Relaxed structures: Ta2MoPd

Films of Ta2MoPd with (110) faces were cut to different thicknesses. Each has the bulk's composition, and bare surfaces. The in-plane lattice was held at the bulk's, and all atoms relaxed.

Ta2MoPd (P4/mmm), relaxed in PBEsol:
{"group": "P4/mmm", "cell": {"a": 3.234, "c": 6.231}, "sites": [["Mo", "1c", 0.5, 0.5, 0], ["Pd", "1d", 0.5, 0.5, 0.5], ["Ta", "2g", 0, 0, 0.2393]]}

Ta2MoPd (P4/mmm), relaxed in r2SCAN+SOC:
{"group": "P4/mmm", "cell": {"a": 3.252, "c": 6.27}, "sites": [["Mo", "1c", 0.5, 0.5, 0], ["Pd", "1d", 0.5, 0.5, 0.5], ["Ta", "2g", 0, 0, 0.2392]]}

The (110) surface of Ta2MoPd (P4/mmm), 4.6 Å film, relaxed in r2SCAN:
8
Lattice="6.2762 0 0 0 4.5981 0 0 0 15.2864" pbc="T T F"
Mo 0 0 6.597
Pd 3.138 0 6.606
Ta 1.455 2.299 6.595
Ta 4.821 2.299 6.595
Ta 1.455 0 8.691
Ta 4.821 0 8.691
Mo 0 2.299 8.689
Pd 3.138 2.299 8.68

The (110) surface of Ta2MoPd (P4/mmm), 4.6 Å film, relaxed in PBEsol:
8
Lattice="6.2311 0 0 0 4.573 0 0 0 15.2864" pbc="T T F"
Mo 0 0 6.603
Pd 3.116 0 6.603
Ta 1.454 2.286 6.592
Ta 4.777 2.286 6.592
Ta 1.454 0 8.694
Ta 4.777 0 8.694
Mo 0 2.286 8.683
Pd 3.116 2.286 8.683

The (110) surface of Ta2MoPd (P4/mmm), 4.6 Å film, relaxed in r2SCAN+SOC:
8
Lattice="6.2699 0 0 0 4.5997 0 0 0 15.2864" pbc="T T F"
Mo 0 0 6.594
Pd 3.135 0 6.601
Ta 1.458 2.3 6.595
Ta 4.812 2.3 6.595
Ta 1.458 0 8.691
Ta 4.812 0 8.691
Mo 0 2.3 8.692
Pd 3.135 2.3 8.685

The (110) surface of Ta2MoPd (P4/mmm), 6.9 Å film, relaxed in r2SCAN:
12
Lattice="6.2762 0 0 0 4.5981 0 0 0 17.5729" pbc="T T F"
Ta 1.433 2.299 6.526
Ta 4.844 2.299 6.526
Mo 0 0 6.598
Pd 3.138 0 6.63
Ta 1.496 0 8.786
Ta 4.78 0 8.786
Mo 0 2.299 8.786
Pd 3.138 2.299 8.786
Pd 3.138 0 10.943
Mo 0 0 10.975
Ta 1.433 2.299 11.047
Ta 4.844 2.299 11.047

The (110) surface of Ta2MoPd (P4/mmm), 6.9 Å film, relaxed in PBEsol:
12
Lattice="6.2311 0 0 0 4.573 0 0 0 17.5729" pbc="T T F"
Ta 1.432 2.286 6.543
Ta 4.799 2.286 6.543
Mo 0 0 6.603
Pd 3.116 0 6.631
Ta 1.49 0 8.786
Ta 4.741 0 8.786
Mo 0 2.286 8.786
Pd 3.116 2.286 8.786
Pd 3.116 0 10.942
Mo 0 0 10.969
Ta 1.432 2.286 11.03
Ta 4.799 2.286 11.03

The (110) surface of Ta2MoPd (P4/mmm), 6.9 Å film, relaxed in r2SCAN+SOC:
12
Lattice="6.2699 0 0 0 4.5997 0 0 0 17.5729" pbc="T T F"
Ta 1.435 2.3 6.527
Ta 4.834 2.3 6.527
Mo 0 0 6.596
Pd 3.135 0 6.631
Ta 1.496 0 8.786
Ta 4.774 0 8.786
Mo 0 2.3 8.786
Pd 3.135 2.3 8.786
Pd 3.135 0 10.942
Mo 0 0 10.977
Ta 1.435 2.3 11.046
Ta 4.834 2.3 11.046

The (110) surface of Ta2MoPd (P4/mmm), 9.1 Å film, relaxed in r2SCAN:
16
Lattice="6.2762 0 0 0 4.5981 0 0 0 19.8593" pbc="T T F"
Mo 0 0 6.557
Pd 3.138 0 6.573
Ta 1.432 2.299 6.558
Ta 4.844 2.299 6.558
Ta 1.51 0 8.702
Ta 4.766 0 8.702
Mo 0 2.299 8.786
Pd 3.138 2.299 8.94
Pd 3.138 0 10.919
Mo 0 0 11.073
Ta 1.51 2.299 11.158
Ta 4.766 2.299 11.158
Ta 1.432 0 13.301
Ta 4.844 0 13.301
Mo 0 2.299 13.302
Pd 3.138 2.299 13.287

The (110) surface of Ta2MoPd (P4/mmm), 9.1 Å film, relaxed in PBEsol:
16
Lattice="6.2311 0 0 0 4.573 0 0 0 19.8593" pbc="T T F"
Mo 0 0 6.572
Pd 3.116 0 6.58
Ta 1.432 2.286 6.578
Ta 4.799 2.286 6.578
Ta 1.503 0 8.711
Ta 4.728 0 8.711
Mo 0 2.286 8.794
Pd 3.116 2.286 8.939
Pd 3.116 0 10.921
Mo 0 0 11.065
Ta 1.503 2.286 11.148
Ta 4.728 2.286 11.148
Ta 1.432 0 13.281
Ta 4.799 0 13.281
Mo 0 2.286 13.288
Pd 3.116 2.286 13.279

The (110) surface of Ta2MoPd (P4/mmm), 9.1 Å film, relaxed in r2SCAN+SOC:
16
Lattice="6.2699 0 0 0 4.5997 0 0 0 19.8593" pbc="T T F"
Mo 0 0 6.556
Pd 3.135 0 6.571
Ta 1.436 2.3 6.559
Ta 4.834 2.3 6.559
Ta 1.51 0 8.702
Ta 4.76 0 8.702
Mo 0 2.3 8.788
Pd 3.135 2.3 8.939
Pd 3.135 0 10.92
Mo 0 0 11.072
Ta 1.51 2.3 11.157
Ta 4.76 2.3 11.157
Ta 1.436 0 13.3
Ta 4.834 0 13.3
Mo 0 2.3 13.304
Pd 3.135 2.3 13.288

The (110) surface of Ta2MoPd (P4/mmm), 11.4 Å film, relaxed in r2SCAN:
20
Lattice="6.2762 0 0 0 4.5981 0 0 0 22.1458" pbc="T T F"
Ta 1.431 2.299 6.545
Ta 4.845 2.299 6.545
Mo 0 0 6.57
Pd 3.138 0 6.584
Ta 1.506 0 8.729
Ta 4.77 0 8.729
Mo 0 2.299 8.769
Pd 3.138 2.299 8.872
Mo 0 0 11.073
Pd 3.138 0 11.073
Ta 1.495 2.299 11.073
Ta 4.781 2.299 11.073
Pd 3.138 2.299 13.274
Ta 1.506 0 13.417
Ta 4.77 0 13.417
Mo 0 2.299 13.376
Mo 0 0 15.576
Pd 3.138 0 15.561
Ta 1.431 2.299 15.6
Ta 4.845 2.299 15.6

The (110) surface of Ta2MoPd (P4/mmm), 11.4 Å film, relaxed in PBEsol:
20
Lattice="6.2311 0 0 0 4.573 0 0 0 22.1458" pbc="T T F"
Mo 0 0 6.593
Pd 3.116 0 6.609
Ta 1.432 2.286 6.566
Ta 4.799 2.286 6.566
Ta 1.497 0 8.751
Ta 4.734 0 8.751
Mo 0 2.286 8.781
Pd 3.116 2.286 8.856
Mo 0 0 11.073
Pd 3.116 0 11.073
Ta 1.489 2.286 11.073
Ta 4.742 2.286 11.073
Pd 3.116 2.286 13.29
Ta 1.497 0 13.395
Ta 4.734 0 13.395
Mo 0 2.286 13.364
Pd 3.116 0 15.537
Mo 0 0 15.553
Ta 1.432 2.286 15.58
Ta 4.799 2.286 15.58

The (110) surface of Ta2MoPd (P4/mmm), 11.4 Å film, relaxed in r2SCAN+SOC:
20
Lattice="6.2699 0 0 0 4.5997 0 0 0 22.1458" pbc="T T F"
Ta 1.434 2.3 6.544
Ta 4.836 2.3 6.544
Mo 0 0 6.568
Pd 3.135 0 6.584
Ta 1.506 0 8.73
Ta 4.764 0 8.73
Mo 0 2.3 8.769
Pd 3.135 2.3 8.868
Mo 0 0 11.073
Pd 3.135 0 11.073
Ta 1.496 2.3 11.073
Ta 4.774 2.3 11.073
Pd 3.135 2.3 13.277
Ta 1.506 0 13.416
Ta 4.764 0 13.416
Mo 0 2.3 13.376
Mo 0 0 15.578
Pd 3.135 0 15.562
Ta 1.434 2.3 15.602
Ta 4.836 2.3 15.602
